Relaxed structures: WNi

Films of WNi with (110) faces were cut to different thicknesses. Each has the bulk's composition, and bare surfaces. Indices refer to the conventional cell of the ordered crystal (P4/mmm). On the cubic axes of the simpler crystal in which Ni and W aren't told apart, (110) is of the type {100}. The in-plane lattice was held at the bulk's, and all atoms relaxed.

The (110) surface of WNi (P4/mmm), 3.7 Å film, relaxed in r2SCAN (VASP):
4
Lattice="3.7286 0 0 0 3.753 0 0 0 14.8689" pbc="T T F"
W 1.864 0 6.604
Ni 0 1.877 6.661
Ni 0 0 8.208
W 1.864 1.877 8.265

The (110) surface of WNi (P4/mmm), 3.7 Å film, relaxed in PBEsol (GPAW):
4
Lattice="3.704 0 0 0 3.7418 0 0 0 14.8689" pbc="T T F"
W 1.852 0 6.602
Ni 0 1.871 6.661
Ni 0 0 8.207
W 1.852 1.871 8.267

The (110) surface of WNi (P4/mmm), 5.6 Å film, relaxed in r2SCAN (VASP):
6
Lattice="3.7286 0 0 0 3.753 0 0 0 16.7377" pbc="T T F"
W 1.864 0 6.548
Ni 0 1.877 6.656
Ni 0 0 8.369
W 1.864 1.877 8.369
Ni 0 1.877 10.081
W 1.864 0 10.189

The (110) surface of WNi (P4/mmm), 7.5 Å film, relaxed in r2SCAN (VASP):
8
Lattice="3.7286 0 0 0 3.753 0 0 0 18.6066" pbc="T T F"
W 1.864 0 6.546
Ni 0 1.877 6.653
W 1.864 1.877 8.301
Ni 0 0 8.388
Ni 0 1.877 10.218
W 1.864 0 10.306
Ni 0 0 11.953
W 1.864 1.877 12.061

The (110) surface of WNi (P4/mmm), 9.3 Å film, relaxed in r2SCAN (VASP):
10
Lattice="3.7286 0 0 0 3.753 0 0 0 20.4754" pbc="T T F"
W 1.864 0 6.555
Ni 0 1.877 6.656
W 1.864 1.877 8.322
Ni 0 0 8.403
W 1.864 0 10.238
Ni 0 1.877 10.238
Ni 0 0 12.073
W 1.864 1.877 12.153
Ni 0 1.877 13.819
W 1.864 0 13.921

The (110) surface of WNi (P4/mmm), 9.3 Å film, relaxed in PBEsol (GPAW):
10
Lattice="3.704 0 0 0 3.7418 0 0 0 20.4754" pbc="T T F"
W 1.852 0 6.561
Ni 0 1.871 6.658
W 1.852 1.871 8.327
Ni 0 0 8.407
W 1.852 0 10.238
Ni 0 1.871 10.238
Ni 0 0 12.069
W 1.852 1.871 12.148
Ni 0 1.871 13.818
W 1.852 0 13.914
